Computed properties of Ca5As8 (C2/m)

This crystal was modelled from Ca5P8 (C2/m) by replacing P by As.

Our DFT code relaxed the cell in r2SCAN, with our DFT code's soft PAW datasets, plane waves to 500 eV, Gaussian smearing of 0.02 eV. That geometry also served for the hybrid HSE06 (our DFT code). A copy was also relaxed with PBEsol (our DFT code).

Computing times, on virtual CPUs of a shared AMD EPYC server
Method | k-points | One run
r2SCAN (our DFT code) | 5×5×4 | 2 min on 1 CPU
PBEsol (our DFT code) | 5×5×4 | 85 s on 1 CPU
LAK (VASP) | 5×5×4 | not given
HSE06 (our DFT code) | 3×3×2 | 39 s on 2 CPUs
DSH (our DFT code) | 3×3×2 | 69 s on 2 CPUs
One run is the wall time to compute the 13-atom cell from scratch, at fixed geometry with those k-points, plus any analysis of its bands, orbitals and charges, which differs between methods. One run of DSH (our DFT code) leaves out the run for its permittivity.

The crystal is monoclinic (C2/m). Its primitive cell in fractional coordinates:
a, b, c = 7.164, 7.164, 7.808 Å; α, β, γ = 98.86°, 98.86°, 119.82°
As 0.2606 0.2606 0.7494
As 0.7394 0.7394 0.2506
As 0.4446 0.4446 0.3297
As 0.5554 0.5554 0.6703
As 0.9054 0.5816 0.747
As 0.0946 0.4184 0.253
As 0.4184 0.0946 0.253
As 0.5816 0.9054 0.747
Ca 0 0 0
Ca 0.672 0.328 0
Ca 0.328 0.672 0
Ca 0.8341 0.1659 0.5
Ca 0.1659 0.8341 0.5

Band gap (eV): r2SCAN gives 0.85, HSE06 gives 1.20, PBEsol gives 0.39
Formation energy (eV/atom): r2SCAN gives −0.999, PBEsol gives −0.821
Volume per atom (Å³): r2SCAN gives 25.45, PBEsol gives 24.69
Bulk modulus (GPa): PBEsol gives 48
Harmonic-mean electron mass (m_e): PBEsol gives 0.366
Harmonic-mean hole mass (m_e): r2SCAN gives 0.30, PBEsol gives 0.24

In r2SCAN the gap is indirect; the valence edge is mainly As p; the conduction edge is mainly As p and As s.

At 0 K, r2SCAN finds no imaginary vibration at the zone centre.